Cu4AgAl (C2/m)

Cu4AgAl was derived from Cu4ZnAl (C2/m) by replacing Zn by Ag.

The geometry is from PBEsol (our DFT code, 420 eV cutoff) under symmetry constraints. Values from the hybrid HSE06 (our DFT code) and the machine-learned potential PET-OMAD-S follow a separate relaxation.

Computing times, on virtual CPUs of a shared AMD EPYC server
Method | k-points | One run
PBEsol (our DFT code) | 13×13×8 | 1.7 min on 1 CPU
MVS (VASP) | 13×13×8 | not given
r2SCAN (our DFT code) | 13×13×8 | 94 s on 1 CPU
HSE06 (our DFT code) | 11×11×7 | 65 s on 8 CPUs
PET-OMAD-S | n/a | under 1 s on 1 CPU
One run is the wall time to compute the 6-atom cell from scratch, at fixed geometry with those k-points, plus any analysis of its bands, orbitals and charges, which differs between methods.

HSE06 tends to make a metal's bands too wide and its moments too large, so a GGA is often nearer to measurement. The density of states is a broadened average over interpolated bands, and can be 20% or more from the value at the Fermi level itself.

{"space_group": "C2/m (No. 12)", "abc_angstrom": [8.403, 3.631, 5.309], "angles": [90, 109.56, 90], "sites": [["Al", "2c", 0, 0, 0.5], ["Cu", "4i", 0.3253, 0, 0.6579], ["Cu", "4i", 0.3337, 0, 0.174], ["Ag", "2a", 0, 0, 0]]}

At 0 K, PBEsol finds no imaginary vibration at the zone centre.

Property | Method and value
Formation energy (eV/atom) | PBEsol gives −0.072, HSE06 gives −0.073, PET-OMAD-S gives −0.070
Volume per atom (Å³) | PBEsol gives 12.72, HSE06 gives 13.35, PET-OMAD-S gives 12.73
Bulk modulus (GPa) | PBEsol gives 147, PET-OMAD-S gives 136
Density of states at E_F (states/eV per atom) | PBEsol gives 0.30, HSE06 gives 0.24
Shear modulus (GPa) | PBEsol gives 41, PET-OMAD-S gives 44
Debye temperature from elasticity (K) | PBEsol gives 318, PET-OMAD-S gives 326
Highest phonon at Γ (cm⁻¹) | PBEsol gives 300, PET-OMAD-S gives 289

It has no band gap in PBEsol. It has none in HSE06 either. Local-orbital vdW-DF in the program SIESTA has no result, as its relaxation didn't settle in 14 steps.